Relaxed structures from a DFT study of N on O's site in ZnInGaO4 (R3m); ordered model, (3 Ga + 1 Zn)-coordinated O site, neutral

They can include metastable forms, forms that only their symmetry keeps from distorting, and reference structures, such as a clean host or a free molecule. Many lattices were held, and may come from another functional.

A supercell with the defect (9 Ga, 9 In, 1 N, 35 O and 9 Zn atoms, net moment 1 μB), relaxed in r2SCAN:
63
Lattice="-4.9757 -8.6182 0 -9.9514 0 0 3.3171 -3.8303 -8.603" pbc="T T T"
O -1.656 -10.534 -8.071
O -3.314 -7.658 -8.054
O 0.003 -7.66 -8.051
O -4.976 -4.784 -8.071
O -1.657 -4.784 -8.051
O 1.657 -4.788 -8.074
O -8.293 -10.532 -8.045
O -4.976 -10.535 -8.044
O -6.636 -7.659 -8.044
Ga -11.61 -10.523 -6.074
Ga -8.297 -10.537 -6.075
Ga -4.973 -10.538 -6.074
O -9.955 -9.57 -6.092
O -6.636 -9.578 -6.089
O -3.316 -9.57 -6.097
Ga -9.953 -7.661 -6.076
Ga -6.636 -7.658 -6.074
Ga -3.316 -7.661 -6.075
O -8.302 -6.707 -6.091
O -4.969 -6.707 -6.096
O -1.66 -6.705 -6.096
Ga -8.304 -4.796 -6.077
Ga -4.966 -4.795 -6.074
Ga -1.659 -4.791 -6.076
N -6.636 -3.832 -6.105
O -3.312 -3.839 -6.093
O -0.006 -3.839 -6.091
O -9.954 -7.66 -4.119
O -6.633 -7.658 -4.123
O -3.316 -7.661 -4.118
O -8.286 -4.785 -4.104
O -4.983 -4.786 -4.103
O -1.658 -4.792 -4.119
O -6.636 -1.923 -4.103
O -3.321 -1.918 -4.124
O 0.003 -1.917 -4.123
In -6.634 -9.577 -3.055
In -13.267 -9.576 -3.043
In -9.95 -9.575 -3.046
In -11.608 -6.703 -3.045
In -8.292 -6.703 -3.047
In -4.974 -6.703 -3.044
In -9.95 -3.831 -3.047
In -6.633 -3.83 -3
In -3.316 -3.831 -3.047
O -11.606 -8.615 -1.984
O -8.289 -8.617 -1.991
O -4.976 -8.619 -1.989
O -6.633 -5.753 -1.975
O -9.949 -5.745 -1.98
O -3.313 -5.744 -1.985
O -8.299 -2.869 -1.975
O -4.965 -2.867 -1.976
O -1.655 -2.871 -1.991
Zn -11.606 -8.614 -0.013
Zn -8.295 -8.614 -0.018
Zn -4.977 -8.618 -0.023
Zn -9.95 -5.744 -0.006
Zn -6.636 -5.745 -0.003
Zn -3.312 -5.742 -0.013
Zn -8.294 -2.873 -0.003
Zn -4.97 -2.869 -0.004
Zn -1.657 -2.875 -0.018

A supercell with the defect (25 Ga, 25 In, 1 N, 99 O and 25 Zn atoms, net moment 1 μB), relaxed in r2SCAN:
175
Lattice="-8.2929 -4.7879 8.603 0 9.5758 8.603 -8.2929 4.7879 -8.603" pbc="T T T"
Ga -9.963 3.824 -6.076
Ga -6.623 3.824 -6.075
N -8.293 4.788 -6.107
Ga -8.293 6.716 -6.076
O -9.945 3.834 -4.103
O -6.641 3.834 -4.103
O -8.293 6.695 -4.103
In -13.269 1.915 -3.048
In -9.952 1.916 -3.043
In -6.634 1.915 -3.043
In -3.317 1.915 -3.049
In -11.61 4.787 -3.043
In -8.293 4.788 -2.998
In -4.976 4.787 -3.043
In -9.951 7.661 -3.043
In -6.635 7.661 -3.043
In -8.293 10.534 -3.049
O -11.612 2.871 -1.98
O -8.293 2.864 -1.969
O -4.974 2.871 -1.98
O -9.959 5.75 -1.969
O -6.627 5.75 -1.969
O -8.293 8.621 -1.98
Zn -11.613 2.871 -0.007
Zn -8.293 2.869 0.003
Zn -4.973 2.871 -0.008
Zn -9.955 5.747 0.003
Zn -6.631 5.747 0.003
Zn -8.293 8.621 -0.008
O -13.272 1.913 0.558
O -9.955 1.913 0.559
O -6.631 1.913 0.558
O -3.314 1.913 0.558
O -11.614 4.786 0.559
O -8.293 4.788 0.558
O -4.972 4.786 0.558
O -9.951 7.664 0.558
O -6.634 7.665 0.558
O -8.293 10.537 0.558
Ga -11.606 -0.96 2.527
Ga -8.293 -0.958 2.527
Ga -4.98 -0.96 2.527
O -13.261 -0.008 2.509
O -9.95 -0.001 2.513
O -6.636 -0.001 2.513
O -3.325 -0.008 2.509
Ga -13.276 1.911 2.529
Ga -9.954 1.915 2.529
Ga -6.632 1.915 2.529
Ga -3.31 1.911 2.529
O -14.93 2.883 2.509
O -11.615 2.87 2.514
O -8.293 2.872 2.51
O -4.971 2.87 2.514
O -1.656 2.883 2.509
Ga -14.927 4.793 2.527
Ga -11.612 4.786 2.529
Ga -8.293 4.788 2.53
Ga -4.974 4.786 2.529
Ga -1.659 4.793 2.527
O -13.269 5.747 2.513
O -9.953 5.746 2.51
O -6.633 5.746 2.51
O -3.317 5.747 2.513
Ga -13.269 7.661 2.527
Ga -9.951 7.663 2.529
Ga -6.635 7.663 2.529
Ga -3.317 7.661 2.527
O -11.611 8.617 2.513
O -8.293 8.624 2.514
O -4.975 8.618 2.513
Ga -11.614 10.531 2.527
Ga -8.293 10.542 2.529
Ga -4.972 10.531 2.527
O -9.962 11.488 2.509
O -6.624 11.488 2.509
O -11.611 -0.958 4.483
O -8.293 -0.958 4.482
O -4.975 -0.958 4.483
O -13.274 1.912 4.482
O -9.952 1.916 4.482
O -6.634 1.916 4.482
O -3.312 1.912 4.482
O -14.928 4.788 4.483
O -11.61 4.787 4.482
O -8.293 4.788 4.482
O -4.976 4.787 4.482
O -1.658 4.788 4.483
O -13.269 7.661 4.482
O -9.951 7.66 4.482
O -6.635 7.66 4.482
O -3.317 7.661 4.482
O -11.61 10.534 4.483
O -8.293 10.539 4.482
O -4.976 10.534 4.483
In -8.293 -2.872 5.556
In -9.952 0 5.555
In -6.634 0 5.555
In -11.611 2.872 5.554
In -8.293 2.873 5.557
In -4.975 2.872 5.554
In -13.269 5.745 5.555
In -9.952 5.745 5.557
In -6.634 5.745 5.557
In -3.317 5.745 5.555
In -14.926 8.618 5.556
In -11.61 8.618 5.555
In -8.293 8.62 5.554
In -4.976 8.618 5.555
In -1.66 8.618 5.556
O -9.953 -1.914 6.617
O -6.633 -1.914 6.617
O -11.61 0.959 6.618
O -8.293 0.958 6.618
O -4.976 0.959 6.618
O -13.268 3.83 6.618
O -9.952 3.83 6.618
O -6.634 3.83 6.618
O -3.318 3.83 6.618
O -14.927 6.701 6.617
O -11.61 6.703 6.618
O -8.293 6.704 6.618
O -4.976 6.703 6.617
O -1.659 6.701 6.616
O -13.267 9.576 6.617
O -9.951 9.575 6.618
O -6.635 9.575 6.618
O -3.319 9.576 6.616
Zn -9.955 -1.911 8.59
Zn -6.632 -1.911 8.589
Zn -11.61 0.959 8.592
Zn -8.293 0.959 8.591
Zn -4.976 0.959 8.591
Zn -13.268 3.83 8.592
Zn -9.952 3.83 8.592
Zn -6.634 3.83 8.592
Zn -3.318 3.83 8.591
Zn -14.925 6.699 8.59
Zn -11.609 6.702 8.591
Zn -8.293 6.703 8.592
Zn -4.977 6.702 8.591
Zn -1.66 6.698 8.589
Zn -13.264 9.576 8.59
Zn -9.951 9.575 8.591
Zn -6.635 9.575 8.591
Zn -3.322 9.577 8.589
O -8.293 -2.871 9.133
O -14.926 8.618 9.133
O -1.66 8.617 9.133
O -9.951 0.003 9.156
O -6.635 0.003 9.156
O -11.61 2.873 9.158
O -8.293 2.874 9.158
O -4.976 2.873 9.158
O -13.266 5.744 9.156
O -9.951 5.745 9.158
O -6.635 5.745 9.158
O -3.32 5.744 9.156
O -11.608 8.617 9.156
O -8.293 8.618 9.158
O -4.979 8.616 9.156
O -8.293 0.96 11.115
Ga -8.293 2.874 11.131
O -9.952 3.83 11.115
O -6.634 3.83 11.115
Ga -9.95 5.745 11.13
Ga -6.636 5.745 11.131
O -11.608 6.702 11.115
O -8.293 6.703 11.114
O -4.978 6.702 11.115
O -8.293 2.874 13.085
O -9.95 5.745 13.085
O -6.636 5.745 13.085
O -8.293 4.788 15.219
Zn -8.293 4.788 17.185

A supercell with the defect (9 Ga, 9 In, 1 N, 35 O and 9 Zn atoms, net moment 1 μB), relaxed in HSE06:
63
Lattice="-4.9688 -8.6062 0 -9.9376 0 0 3.3125 -3.825 -8.6122" pbc="T T T"
O -1.654 -10.525 -8.069
O -3.311 -7.648 -8.054
O 0.002 -7.649 -8.052
O -4.974 -4.775 -8.069
O -1.655 -4.778 -8.051
O 1.66 -4.778 -8.072
O -8.283 -10.518 -8.044
O -4.969 -10.52 -8.044
O -6.628 -7.648 -8.044
Ga -11.595 -10.505 -6.076
Ga -8.287 -10.522 -6.078
Ga -4.967 -10.524 -6.077
O -9.943 -9.555 -6.091
O -6.628 -9.565 -6.087
O -3.312 -9.556 -6.094
Ga -9.94 -7.65 -6.077
Ga -3.312 -7.65 -6.078
Ga -6.628 -7.647 -6.077
O -8.293 -6.697 -6.09
O -4.962 -6.698 -6.093
O -1.658 -6.695 -6.095
Ga -8.297 -4.791 -6.078
Ga -4.957 -4.789 -6.077
Ga -1.657 -4.784 -6.077
N -6.628 -3.827 -6.089
O -3.308 -3.834 -6.091
O -0.008 -3.835 -6.09
O -9.941 -7.649 -4.119
O -6.627 -7.647 -4.126
O -3.311 -7.649 -4.121
O -8.277 -4.779 -4.103
O -4.976 -4.778 -4.104
O -1.657 -4.785 -4.119
O -6.626 -1.921 -4.103
O -3.318 -1.916 -4.125
O 0.002 -1.916 -4.126
In -13.248 -9.563 -3.057
In -9.938 -9.562 -3.053
In -6.627 -9.564 -3.069
In -11.593 -6.693 -3.052
In -8.282 -6.693 -3.053
In -4.968 -6.692 -3.057
In -9.937 -3.827 -3.053
In -3.312 -3.826 -3.053
In -6.625 -3.825 -3.007
O -11.592 -8.603 -1.997
O -8.277 -8.606 -2.004
O -4.969 -8.607 -2.015
O -9.937 -5.737 -1.991
O -6.624 -5.746 -1.988
O -3.309 -5.737 -1.998
O -8.287 -2.864 -1.988
O -4.959 -2.863 -1.988
O -1.654 -2.866 -2.004
Zn -11.592 -8.603 -0.018
Zn -8.282 -8.604 -0.022
Zn -4.97 -8.606 -0.049
Zn -9.938 -5.736 -0.01
Zn -6.626 -5.738 -0.008
Zn -3.31 -5.735 -0.018
Zn -8.283 -2.867 -0.009
Zn -4.964 -2.865 -0.009
Zn -1.656 -2.868 -0.022

A supercell with the defect (9 Ga, 9 In, 1 N, 35 O and 9 Zn atoms, net moment 1 μB), relaxed in PBEsol:
63
Lattice="-4.9748 -8.6167 0 -9.9497 0 0 3.3166 -3.8296 -8.5971" pbc="T T T"
Zn -6.635 -3.83 -8.558
O -1.657 -10.512 -8.08
O -4.958 -4.794 -8.08
O 1.638 -4.798 -8.083
O -8.291 -10.529 -8.043
O -4.977 -10.532 -8.041
O -6.636 -7.659 -8.04
O -3.314 -7.656 -8.049
O 0.001 -7.657 -8.047
O -1.657 -4.785 -8.047
N -6.634 -3.831 -6.168
Ga -11.61 -10.529 -6.07
Ga -8.296 -10.535 -6.069
Ga -4.973 -10.534 -6.066
O -9.955 -9.57 -6.089
O -6.635 -9.577 -6.087
O -3.316 -9.57 -6.095
Ga -9.952 -7.66 -6.072
Ga -6.634 -7.658 -6.066
Ga -3.318 -7.661 -6.066
O -8.299 -6.705 -6.085
O -4.97 -6.706 -6.094
O -1.663 -6.706 -6.088
Ga -8.296 -4.791 -6.078
Ga -4.973 -4.791 -6.071
Ga -1.659 -4.79 -6.072
O -3.315 -3.838 -6.089
O -0.005 -3.836 -6.085
O -9.953 -7.658 -4.116
O -6.627 -7.661 -4.111
O -3.323 -7.664 -4.105
O -8.282 -4.782 -4.107
O -4.986 -4.789 -4.1
O -1.659 -4.79 -4.117
O -6.64 -1.923 -4.1
O -3.317 -1.915 -4.117
O 0.002 -1.909 -4.11
In -13.269 -9.573 -3.023
In -9.95 -9.575 -3.048
In -6.631 -9.573 -3.033
In -11.607 -6.701 -3.046
In -8.291 -6.701 -3.049
In -4.975 -6.705 -3.024
In -9.949 -3.831 -3.049
In -6.633 -3.829 -3.006
In -3.317 -3.829 -3.049
O -11.6 -8.613 -1.984
O -8.294 -8.613 -1.99
O -9.947 -5.743 -1.982
O -6.638 -5.749 -1.974
O -3.31 -5.74 -1.984
O -8.298 -2.874 -1.974
O -4.966 -2.867 -1.976
O -1.656 -2.877 -1.99
O -4.976 -8.617 -1.948
Zn -11.599 -8.609 -0.015
Zn -8.3 -8.608 -0.021
Zn -9.948 -5.742 -0.009
Zn -6.642 -5.739 -0.005
Zn -3.307 -5.738 -0.014
Zn -8.292 -2.88 -0.005
Zn -4.972 -2.868 -0.007
Zn -1.657 -2.882 -0.021
